Computed properties of BaSnRu2O6 (Imm2)

This crystal was derived from BaSrRu2O6 (Imm2; itself made from SrRuO3 by substitution) by replacing Sr by Sn.

We optimised the atoms and lattice with plane-wave PBE, keeping the symmetry. We then ran the hybrid HSEsol on the result. For comparison we relaxed it with the machine-learned potential SevenNet-0.

Computing times, on virtual CPUs of a shared Intel Xeon (Granite Rapids) server
Method | k-points | One run
PBE | 7×7×7 | 3.9 min on 1 CPU
HSEsol | 4×4×4 | 5.6 min on 2 CPUs
SevenNet-0 | n/a | under 1 s on 1 CPU
One run is the wall time to compute the 10-atom cell from scratch, at fixed geometry with those k-points, plus any analysis of its bands, orbitals and charges, which differs between methods.

The density of states is a broadened average over interpolated bands, and can be 20% or more from the value at the Fermi level itself. The spins were started parallel, and another order may lie lower.

{"space_group": "Imm2 (No. 44)", "abc_angstrom": [5.726, 7.756, 5.787], "angles": [90, 90, 90], "sites": [["O", "8e", 0.2669, 0.2947, 0.2672], ["O", "2a", 0, 0, 0.4407], ["O", "2b", 0.5, 0, 0.0496], ["Sn", "2a", 0, 0, 0.9438], ["Ru", "4d", 0, 0.251, 0.5007], ["Ba", "2b", 0.5, 0, 0.4955]]}

At 0 K, SevenNet-0 finds no imaginary vibration in a supercell of 80 atoms.

Property | Method and value
Formation energy (eV/atom) | PBE gives −1.316, SevenNet-0 gives −1.398
Spin moment per atom (μB) | PBE gives 0.22, HSEsol gives 0.40
Volume per atom (Å³) | PBE gives 12.85, SevenNet-0 gives 13.27
Bulk modulus (GPa) | SevenNet-0 gives 111
Density of states at E_F (states/eV per atom) | PBE gives 0.64

It has no band gap in PBE, and the states at the Fermi level are mainly Ru d and O p.